Relaxed structures: VFe4Ga3

In VFe4Ga3, one Ga atom in 15 (site 2 of 2) was replaced by Zn or Cd. All runs used one cell of 40 atoms, in which the atoms and the lattice relaxed.

VFe4Ga3 (I4/mmm), spin-polarized, relaxed in PBEsol:
{"group": "I4/mmm", "cell": {"a": 4.014, "c": 11.33}, "sites": [["Fe", "8g", 0, 0.5, 0.1244], ["Ga", "2b", 0, 0, 0.5], ["Ga", "4e", 0, 0, 0.248], ["V", "2a", 0, 0, 0]]}

Zn substituting for Ga (site 2 of 2) in VFe4Ga3 (I4/mmm), 1 in 15, spin-polarized, relaxed in PBEsol:
{"group": "I4", "cell": {"a": 8.973, "c": 11.339}, "sites": [["Fe", "4b", 0, 0.5, 0.2247], ["Fe", "4b", 0, 0.5, 0.4754], ["Fe", "8c", 0.1002, 0.2006, 0.2239], ["Fe", "8c", 0.1003, 0.2001, 0.976], ["Fe", "8c", 0.1004, 0.2006, 0.4757], ["Fe", "8c", 0.1006, 0.1999, 0.7246], ["Ga", "2a", 0, 0, 0.101], ["Ga", "2a", 0, 0, 0.8483], ["Ga", "8c", 0.0991, 0.7003, 0.8521], ["Ga", "8c", 0.0993, 0.7002, 0.6], ["Ga", "8c", 0.0995, 0.7016, 0.348], ["V", "2a", 0, 0, 0.5996], ["V", "8c", 0.1004, 0.6993, 0.0994], ["Zn", "2a", 0, 0, 0.352]]}

Cd substituting for Ga (site 2 of 2) in VFe4Ga3 (I4/mmm), 1 in 15, spin-polarized, relaxed in PBEsol:
{"group": "I4", "cell": {"a": 9.008, "c": 11.399}, "sites": [["Cd", "2a", 0, 0, 0.3525], ["Fe", "4b", 0, 0.5, 0.2242], ["Fe", "4b", 0, 0.5, 0.475], ["Fe", "8c", 0.1005, 0.1996, 0.9765], ["Fe", "8c", 0.1011, 0.199, 0.7245], ["Fe", "8c", 0.1035, 0.2058, 0.2212], ["Fe", "8c", 0.1041, 0.2069, 0.4785], ["Ga", "2a", 0, 0, 0.101], ["Ga", "2a", 0, 0, 0.8488], ["Ga", "8c", 0.0974, 0.7011, 0.852], ["Ga", "8c", 0.0974, 0.7004, 0.5993], ["Ga", "8c", 0.0997, 0.7004, 0.3478], ["V", "2a", 0, 0, 0.6034], ["V", "8c", 0.0993, 0.6994, 0.0992]]}
